Relaxed structures: Ge6Se5Te

A uniaxial stress strained Ge6Se5Te along [010]. Positive strain is tensile. Indices refer to the conventional cell of the ordered crystal (C2/m). On the cubic axes of the simpler crystal in which Se and Te aren't told apart, [010] is of the type <110>. The atoms and the rest of the lattice relaxed, so that the only stress is the imposed one.

Ge6Se5Te (C2/m), unstable to distortion according to a learned potential, relaxed in r2SCAN (VASP):
{"group": "C2/m", "cell": {"a": 17.64, "b": 3.983, "c": 8.287, "beta": 102.78}, "sites": [["Ge", "4i", 0.003, 0, 0.7375], ["Ge", "4i", 0.1653, 0.5, 0.6052], ["Ge", "4i", 0.1693, 0.5, 0.1133], ["Se", "2d", 0, 0.5, 0.5], ["Se", "4i", 0.1598, 0, 0.812], ["Se", "4i", 0.17, 0, 0.3185], ["Te", "2b", 0, 0.5, 0]]}

Ge6Se5Te (C2/m), unstable to distortion according to a learned potential, relaxed in PBEsol (GPAW):
{"group": "C2/m", "cell": {"a": 17.312, "b": 3.971, "c": 7.942, "beta": 103.21}, "sites": [["Ge", "4i", 0.0005, 0, 0.7374], ["Ge", "4i", 0.1679, 0.5, 0.5896], ["Ge", "4i", 0.1715, 0.5, 0.0936], ["Se", "2d", 0, 0.5, 0.5], ["Se", "4i", 0.1642, 0, 0.8297], ["Se", "4i", 0.1685, 0, 0.3322], ["Te", "2b", 0, 0.5, 0]]}

Ge6Se5Te (C2/m), unstable to distortion according to a learned potential, relaxed in BEEF-vdW (VASP):
{"group": "C2/m", "cell": {"a": 18.055, "b": 4.05, "c": 8.503, "beta": 102.92}, "sites": [["Ge", "4i", 0.0045, 0, 0.737], ["Ge", "4i", 0.1658, 0.5, 0.6073], ["Ge", "4i", 0.1679, 0.5, 0.114], ["Se", "2d", 0, 0.5, 0.5], ["Se", "4i", 0.1596, 0, 0.8109], ["Se", "4i", 0.1705, 0, 0.3168], ["Te", "2b", 0, 0.5, 0]]}

Ge6Se5Te (C2/m), -1% uniaxial strain along [010], relaxed in r2SCAN (VASP):
{"group": "C2/m", "cell": {"a": 17.646, "b": 3.942, "c": 8.343, "beta": 102.76}, "sites": [["Ge", "4i", 0.0029, 0, 0.7378], ["Ge", "4i", 0.1651, 0.5, 0.605], ["Ge", "4i", 0.1693, 0.5, 0.1133], ["Se", "2d", 0, 0.5, 0.5], ["Se", "4i", 0.1596, 0, 0.8114], ["Se", "4i", 0.1699, 0, 0.3181], ["Te", "2b", 0, 0.5, 0]]}

Ge6Se5Te (C2/m), -1% uniaxial strain along [010], relaxed in PBEsol (GPAW):
{"group": "C2/m", "cell": {"a": 17.32, "b": 3.931, "c": 7.989, "beta": 103.25}, "sites": [["Ge", "4i", 0.0005, 0, 0.7375], ["Ge", "4i", 0.1679, 0.5, 0.5908], ["Ge", "4i", 0.1714, 0.5, 0.0948], ["Se", "2d", 0, 0.5, 0.5], ["Se", "4i", 0.1641, 0, 0.8294], ["Se", "4i", 0.1685, 0, 0.332], ["Te", "2b", 0, 0.5, 0]]}

Ge6Se5Te (C2/m), -1% uniaxial strain along [010], relaxed in BEEF-vdW (VASP):
{"group": "C2/m", "cell": {"a": 18.071, "b": 4.01, "c": 8.557, "beta": 102.92}, "sites": [["Ge", "4i", 0.0045, 0, 0.7371], ["Ge", "4i", 0.1656, 0.5, 0.6071], ["Ge", "4i", 0.1677, 0.5, 0.114], ["Se", "2d", 0, 0.5, 0.5], ["Se", "4i", 0.1593, 0, 0.8102], ["Se", "4i", 0.1704, 0, 0.3163], ["Te", "2b", 0, 0.5, 0]]}

Ge6Se5Te (C2/m), -0.5% uniaxial strain along [010], relaxed in r2SCAN (VASP):
{"group": "C2/m", "cell": {"a": 17.639, "b": 3.962, "c": 8.313, "beta": 102.77}, "sites": [["Ge", "4i", 0.003, 0, 0.7376], ["Ge", "4i", 0.1653, 0.5, 0.6052], ["Ge", "4i", 0.1693, 0.5, 0.1134], ["Se", "2d", 0, 0.5, 0.5], ["Se", "4i", 0.1597, 0, 0.8119], ["Se", "4i", 0.1699, 0, 0.3185], ["Te", "2b", 0, 0.5, 0]]}

Ge6Se5Te (C2/m), -0.5% uniaxial strain along [010], relaxed in PBEsol (GPAW):
{"group": "C2/m", "cell": {"a": 17.316, "b": 3.951, "c": 7.965, "beta": 103.23}, "sites": [["Ge", "4i", 0.0004, 0, 0.7374], ["Ge", "4i", 0.1679, 0.5, 0.5901], ["Ge", "4i", 0.1715, 0.5, 0.094], ["Se", "2d", 0, 0.5, 0.5], ["Se", "4i", 0.1642, 0, 0.8297], ["Se", "4i", 0.1685, 0, 0.3322], ["Te", "2b", 0, 0.5, 0]]}

Ge6Se5Te (C2/m), -0.5% uniaxial strain along [010], relaxed in BEEF-vdW (VASP):
{"group": "C2/m", "cell": {"a": 18.061, "b": 4.03, "c": 8.529, "beta": 102.91}, "sites": [["Ge", "4i", 0.0045, 0, 0.7371], ["Ge", "4i", 0.1657, 0.5, 0.6071], ["Ge", "4i", 0.1678, 0.5, 0.114], ["Se", "2d", 0, 0.5, 0.5], ["Se", "4i", 0.1594, 0, 0.8106], ["Se", "4i", 0.1704, 0, 0.3165], ["Te", "2b", 0, 0.5, 0]]}

Ge6Se5Te (C2/m), +0.5% uniaxial strain along [010], relaxed in r2SCAN (VASP):
{"group": "C2/m", "cell": {"a": 17.633, "b": 4.002, "c": 8.262, "beta": 102.77}, "sites": [["Ge", "4i", 0.0031, 0, 0.7375], ["Ge", "4i", 0.1654, 0.5, 0.605], ["Ge", "4i", 0.1693, 0.5, 0.1132], ["Se", "2d", 0, 0.5, 0.5], ["Se", "4i", 0.1599, 0, 0.8122], ["Se", "4i", 0.17, 0, 0.3186], ["Te", "2b", 0, 0.5, 0]]}

Ge6Se5Te (C2/m), +0.5% uniaxial strain along [010], relaxed in PBEsol (GPAW):
{"group": "C2/m", "cell": {"a": 17.307, "b": 3.991, "c": 7.92, "beta": 103.19}, "sites": [["Ge", "4i", 0.0005, 0, 0.7373], ["Ge", "4i", 0.1679, 0.5, 0.589], ["Ge", "4i", 0.1715, 0.5, 0.093], ["Se", "2d", 0, 0.5, 0.5], ["Se", "4i", 0.1642, 0, 0.8299], ["Se", "4i", 0.1685, 0, 0.3323], ["Te", "2b", 0, 0.5, 0]]}

Ge6Se5Te (C2/m), +0.5% uniaxial strain along [010], relaxed in BEEF-vdW (VASP):
{"group": "C2/m", "cell": {"a": 18.05, "b": 4.071, "c": 8.476, "beta": 102.91}, "sites": [["Ge", "4i", 0.0046, 0, 0.7368], ["Ge", "4i", 0.1661, 0.5, 0.6074], ["Ge", "4i", 0.1679, 0.5, 0.1138], ["Se", "2d", 0, 0.5, 0.5], ["Se", "4i", 0.1596, 0, 0.8113], ["Se", "4i", 0.1706, 0, 0.3169], ["Te", "2b", 0, 0.5, 0]]}

Ge6Se5Te (C2/m), +1% uniaxial strain along [010], relaxed in r2SCAN (VASP):
{"group": "C2/m", "cell": {"a": 17.627, "b": 4.022, "c": 8.237, "beta": 102.76}, "sites": [["Ge", "4i", 0.0032, 0, 0.7375], ["Ge", "4i", 0.1655, 0.5, 0.6049], ["Ge", "4i", 0.1694, 0.5, 0.1131], ["Se", "2d", 0, 0.5, 0.5], ["Se", "4i", 0.16, 0, 0.8123], ["Se", "4i", 0.1701, 0, 0.3187], ["Te", "2b", 0, 0.5, 0]]}

Ge6Se5Te (C2/m), +1% uniaxial strain along [010], relaxed in PBEsol (GPAW):
{"group": "C2/m", "cell": {"a": 17.303, "b": 4.011, "c": 7.898, "beta": 103.17}, "sites": [["Ge", "4i", 0.0004, 0, 0.7373], ["Ge", "4i", 0.1679, 0.5, 0.5886], ["Ge", "4i", 0.1715, 0.5, 0.0926], ["Se", "2d", 0, 0.5, 0.5], ["Se", "4i", 0.1643, 0, 0.8299], ["Se", "4i", 0.1685, 0, 0.3323], ["Te", "2b", 0, 0.5, 0]]}

Ge6Se5Te (C2/m), +1% uniaxial strain along [010], relaxed in BEEF-vdW (VASP):
{"group": "C2/m", "cell": {"a": 18.033, "b": 4.091, "c": 8.454, "beta": 102.83}, "sites": [["Ge", "4i", 0.0045, 0, 0.7371], ["Ge", "4i", 0.1658, 0.5, 0.6066], ["Ge", "4i", 0.1683, 0.5, 0.114], ["Se", "2d", 0, 0.5, 0.5], ["Se", "4i", 0.1596, 0, 0.8109], ["Se", "4i", 0.1705, 0, 0.3169], ["Te", "2b", 0, 0.5, 0]]}

Ge6Se5Te (C2/m), +1% uniaxial strain along [010], other dimensions held, relaxed in r2SCAN (VASP):
{"group": "C2/m", "cell": {"a": 17.642, "b": 4.022, "c": 8.288, "beta": 102.77}, "sites": [["Ge", "4i", 0.0033, 0, 0.7374], ["Ge", "4i", 0.1653, 0.5, 0.6053], ["Ge", "4i", 0.1693, 0.5, 0.1139], ["Se", "2d", 0, 0.5, 0.5], ["Se", "4i", 0.1597, 0, 0.8109], ["Se", "4i", 0.1701, 0, 0.3178], ["Te", "2b", 0, 0.5, 0]]}

Ge6Se5Te (C2/m), +1% uniaxial strain along [010], other dimensions held, relaxed in PBEsol (GPAW):
{"group": "C2/m", "cell": {"a": 17.311, "b": 4.011, "c": 7.943, "beta": 103.21}, "sites": [["Ge", "4i", 0.0005, 0, 0.7374], ["Ge", "4i", 0.1677, 0.5, 0.591], ["Ge", "4i", 0.1716, 0.5, 0.0954], ["Se", "2d", 0, 0.5, 0.5], ["Se", "4i", 0.1641, 0, 0.8291], ["Se", "4i", 0.1686, 0, 0.3317], ["Te", "2b", 0, 0.5, 0]]}

Ge6Se5Te (C2/m), +1% uniaxial strain along [010], other dimensions held, relaxed in BEEF-vdW (VASP):
{"group": "C2/m", "cell": {"a": 18.06, "b": 4.091, "c": 8.503, "beta": 102.92}, "sites": [["Ge", "4i", 0.0046, 0, 0.7371], ["Ge", "4i", 0.1656, 0.5, 0.6072], ["Ge", "4i", 0.1682, 0.5, 0.1151], ["Se", "2d", 0, 0.5, 0.5], ["Se", "4i", 0.1595, 0, 0.81], ["Se", "4i", 0.1706, 0, 0.3164], ["Te", "2b", 0, 0.5, 0]]}
